Relaxed structures: SrAl2ZrO6

In SrAl2ZrO6, every Sr atom was replaced by Ca, Ba or Pb. Each began in the structure of SrAl2ZrO6, and the atoms and the lattice relaxed within its symmetry.

SrAl2ZrO6 (R32), unstable to distortion according to a learned potential, relaxed in PBE (Quantum ESPRESSO):
{"group": "R32", "cell": {"a": 5.314, "c": 12.94}, "sites": [["Al", "6c", 0, 0, 0.2537], ["O", "9d", 0, 0.4473, 0], ["O", "9e", 0, 0.6101, 0.5], ["Sr", "3a", 0, 0, 0], ["Zr", "3b", 0, 0, 0.5]]}

PbAl2ZrO6 (R32), unstable to distortion according to a learned potential, relaxed in PBE (Quantum ESPRESSO):
{"group": "R32", "cell": {"a": 5.349, "c": 13.081}, "sites": [["Al", "6c", 0, 0, 0.2537], ["O", "9d", 0, 0.4514, 0], ["O", "9e", 0, 0.6129, 0.5], ["Pb", "3a", 0, 0, 0], ["Zr", "3b", 0, 0, 0.5]]}
